Relaxed structures: SrCd

The outermost plane of Sr on both faces of a (110) film of SrCd was replaced by Ca, Ba or La. The film has 8 atoms in its cell. They relaxed, at the in-plane lattice that an earlier step gave it.

A (110) film of SrCd, about 11 Å thick, relaxed in PBEsol (VASP):
8
Lattice="3.9784 0 0 0 5.6263 0 0 0 21.4284" pbc="T T F"
Sr 1.989 0 6.417
Cd 0 2.813 6.747
Cd 0 0 9.129
Sr 1.989 2.813 9.389
Sr 1.989 0 12.04
Cd 0 2.813 12.3
Cd 0 0 14.682
Sr 1.989 2.813 15.012

A (110) film of SrCd, about 11 Å thick, with Ca for the outermost Sr, relaxed in PBEsol (VASP):
8
Lattice="3.9784 0 0 0 5.6263 0 0 0 21.6638" pbc="T T F"
Ca 1.989 0 6.752
Cd 0 2.813 6.882
Cd 0 0 9.248
Sr 1.989 2.813 9.517
Sr 1.989 0 12.147
Cd 0 2.813 12.416
Cd 0 0 14.781
Ca 1.989 2.813 14.912

A (110) film of SrCd, about 11 Å thick, with Ba for the outermost Sr, relaxed in PBEsol (VASP):
8
Lattice="3.9784 0 0 0 5.6263 0 0 0 21.6638" pbc="T T F"
Ba 1.989 0 6.338
Cd 0 2.813 6.893
Cd 0 0 9.206
Sr 1.989 2.813 9.535
Sr 1.989 0 12.129
Cd 0 2.813 12.458
Cd 0 0 14.771
Ba 1.989 2.813 15.326

A (110) film of SrCd, about 11 Å thick, with La for the outermost Sr, relaxed in PBEsol (VASP):
8
Lattice="3.9784 0 0 0 5.6263 0 0 0 21.6638" pbc="T T F"
La 1.989 0 6.712
Cd 0 2.813 6.811
Cd 0 0 9.228
Sr 1.989 2.813 9.535
Sr 1.989 0 12.129
Cd 0 2.813 12.435
Cd 0 0 14.853
La 1.989 2.813 14.952
